Relaxed structures: ReFeAs

In ReFeAs, one As atom in 9 (3-fold site) was replaced by P, Ge or Sn. All runs used one cell of 27 atoms, in which the atoms and the lattice relaxed.

P substituting for As (3-fold site) in ReFeAs (P-62m), 1 in 9, spin-polarized, relaxed in PBE:
{"group": "R3", "cell": {"a": 10.209, "c": 11.71}, "sites": [["As", "3a", 0, 0, 0.3348], ["As", "3a", 0, 0, 0.6653], ["As", "9b", 0.0001, 0.6655, 0.5], ["As", "9b", 0.0022, 0.3343, 0.9999], ["Fe", "9b", 0.0799, 0.8401, 0.9997], ["Fe", "9b", 0.0828, 0.5805, 0.3333], ["Fe", "9b", 0.0838, 0.8344, 0.3337], ["P", "3a", 0, 0, 0], ["Re", "9b", 0.1914, 0.057, 0.8356], ["Re", "9b", 0.1914, 0.0559, 0.164], ["Re", "9b", 0.1942, 0.4685, 0.1671]]}

Ge substituting for As (3-fold site) in ReFeAs (P-62m), 1 in 9, spin-polarized, relaxed in PBE:
{"group": "R3", "cell": {"a": 10.256, "c": 11.718}, "sites": [["As", "3a", 0, 0, 0.0008], ["As", "3a", 0, 0, 0.6661], ["As", "9b", 0.0002, 0.3334, 0], ["As", "9b", 0.0003, 0.6669, 0.1667], ["Fe", "9b", 0.0802, 0.5806, 0.9999], ["Fe", "9b", 0.0844, 0.8355, 0.0004], ["Fe", "9b", 0.0847, 0.5817, 0.333], ["Ge", "3a", 0, 0, 0.333], ["Re", "9b", 0.1946, 0.0578, 0.4992], ["Re", "9b", 0.1951, 0.0585, 0.8334], ["Re", "9b", 0.1957, 0.0582, 0.1675]]}

Sn substituting for As (3-fold site) in ReFeAs (P-62m), 1 in 9, spin-polarized, relaxed in PBE:
{"group": "R3", "cell": {"a": 10.328, "c": 11.807}, "sites": [["As", "3a", 0, 0, 0.0041], ["As", "3a", 0, 0, 0.6637], ["As", "9b", 0.0018, 0.6667, 0.5003], ["As", "9b", 0.0037, 0.3334, 0.9996], ["Fe", "9b", 0.0675, 0.5753, 0.0013], ["Fe", "9b", 0.0802, 0.8342, 0.0004], ["Fe", "9b", 0.0855, 0.5796, 0.3323], ["Re", "9b", 0.1877, 0.4622, 0.8301], ["Re", "9b", 0.1908, 0.0563, 0.8332], ["Re", "9b", 0.1927, 0.466, 0.1698], ["Sn", "3a", 0, 0, 0.3316]]}
